Relaxed structures: Ag

The crystal structure of Ag was changed from P63/mmc to fcc, hcp or bcc. The composition was held, and the atoms and the lattice relaxed within each structure's symmetry.

Ag (P63/mmc), started as P63/mmc, relaxed in PBE+D2 (Quantum ESPRESSO):
{"group": "P6_3/mmc", "cell": {"a": 2.921, "c": 9.522}, "sites": [["Ag", "2a", 0, 0, 0], ["Ag", "2c", "1/3", "2/3", 0.25]]}

Ag (Fm-3m), relaxed in PBE+D2 (Quantum ESPRESSO):
{"group": "Fm-3m", "cell": {"a": 4.125}, "sites": [["Ag", "4a", 0, 0, 0]]}

Ag (Im-3m), unstable to distortion according to a learned potential, relaxed in PBEsol (VASP):
{"group": "Im-3m", "cell": {"a": 3.224}, "sites": [["Ag", "2a", 0, 0, 0]]}

Ag (Im-3m), unstable to distortion according to a learned potential, relaxed in PBE+D2 (Quantum ESPRESSO):
{"group": "Im-3m", "cell": {"a": 3.3}, "sites": [["Ag", "2a", 0, 0, 0]]}
